Relaxed structures: WMoS4

In WMoS4, one Mo atom in 8 was replaced by Cr, Re or Bi. All runs used one cell of 48 atoms, in which the atoms and the lattice relaxed.

Cr substituting for Mo in WMoS4 (P-3m1), 1 in 8, relaxed in PBE+D3(BJ) (doubtful):
{"group": "P3m1", "cell": {"a": 6.29, "c": 24.202}, "sites": [["Cr", "1a", 0, 0, 0.1247], ["Mo", "1b", "1/3", "2/3", 0.8759], ["Mo", "3d", 0.0013, 0.5007, 0.1247], ["Mo", "3d", 0.3333, 0.1667, 0.8757], ["S", "1a", 0, 0, 0.3091], ["S", "1a", 0, 0, 0.4395], ["S", "1a", 0, 0, 0.811], ["S", "1a", 0, 0, 0.9404], ["S", "1b", "1/3", "2/3", 0.0597], ["S", "1b", "1/3", "2/3", 0.1897], ["S", "1b", "1/3", "2/3", 0.5601], ["S", "1b", "1/3", "2/3", 0.6905], ["S", "3d", 0.0002, 0.5001, 0.4394], ["S", "3d", 0.0002, 0.5001, 0.811], ["S", "3d", 0.3222, 0.1611, 0.0619], ["S", "3d", 0.3222, 0.1611, 0.1875], ["S", "3d", 0.3333, 0.1667, 0.5601], ["S", "3d", 0.3333, 0.1667, 0.6905], ["S", "3d", 0.5002, 0.0003, 0.309], ["S", "3d", 0.5002, 0.0004, 0.9406], ["W", "1a", 0, 0, 0.6253], ["W", "1b", "1/3", "2/3", 0.3742], ["W", "3d", 0, 0.5, 0.6253], ["W", "3d", 0.3333, 0.1667, 0.3743]]}

Re substituting for Mo in WMoS4 (P-3m1), 1 in 8, spin-polarized, relaxed in PBE+D3(BJ):
{"group": "P3m1", "cell": {"a": 6.299, "c": 24.182}, "sites": [["Mo", "1b", "1/3", "2/3", 0.8758], ["Mo", "3d", 0.0029, 0.5014, 0.1245], ["Mo", "3d", 0.3334, 0.1667, 0.8758], ["Re", "1a", 0, 0, 0.1245], ["S", "1a", 0, 0, 0.3091], ["S", "1a", 0, 0, 0.4395], ["S", "1a", 0, 0, 0.8111], ["S", "1a", 0, 0, 0.9405], ["S", "1b", "1/3", "2/3", 0.0594], ["S", "1b", "1/3", "2/3", 0.1897], ["S", "1b", "1/3", "2/3", 0.5602], ["S", "1b", "1/3", "2/3", 0.6906], ["S", "3d", 0, 0.5, 0.4395], ["S", "3d", 0, 0.5, 0.8111], ["S", "3d", 0.3318, 0.1659, 0.1891], ["S", "3d", 0.3319, 0.166, 0.0599], ["S", "3d", 0.3333, 0.1667, 0.6906], ["S", "3d", 0.3333, 0.1667, 0.5602], ["S", "3d", 0.5001, 0.0001, 0.309], ["S", "3d", 0.5001, 0.0003, 0.9407], ["W", "1a", 0, 0, 0.6254], ["W", "1b", "1/3", "2/3", 0.3743], ["W", "3d", 0.3334, 0.1667, 0.3743], ["W", "3d", 0.5, 0, 0.6254]]}

Bi substituting for Mo in WMoS4 (P-3m1), 1 in 8, spin-polarized, relaxed in PBE+D3(BJ):
{"group": "P3m1", "cell": {"a": 6.395, "c": 24.083}, "sites": [["Bi", "1a", 0, 0, 0.1246], ["Mo", "1b", "1/3", "2/3", 0.8753], ["Mo", "3d", 0.3334, 0.1667, 0.8754], ["Mo", "3d", 0.5035, 0.0071, 0.1245], ["S", "1a", 0, 0, 0.31], ["S", "1a", 0, 0, 0.4395], ["S", "1a", 0, 0, 0.8111], ["S", "1a", 0, 0, 0.9398], ["S", "1b", "1/3", "2/3", 0.0617], ["S", "1b", "1/3", "2/3", 0.1873], ["S", "1b", "1/3", "2/3", 0.5606], ["S", "1b", "1/3", "2/3", 0.6901], ["S", "3d", 0.0003, 0.5002, 0.9397], ["S", "3d", 0.0004, 0.5002, 0.3101], ["S", "3d", 0.3333, 0.1667, 0.5606], ["S", "3d", 0.3333, 0.1667, 0.6901], ["S", "3d", 0.365, 0.1825, 0.056], ["S", "3d", 0.3653, 0.1827, 0.193], ["S", "3d", 0.5001, 0.0002, 0.811], ["S", "3d", 0.5001, 0.0002, 0.4395], ["W", "1a", 0, 0, 0.6253], ["W", "1b", "1/3", "2/3", 0.3749], ["W", "3d", 0.3334, 0.1667, 0.3747], ["W", "3d", 0.5, 0, 0.6253]]}
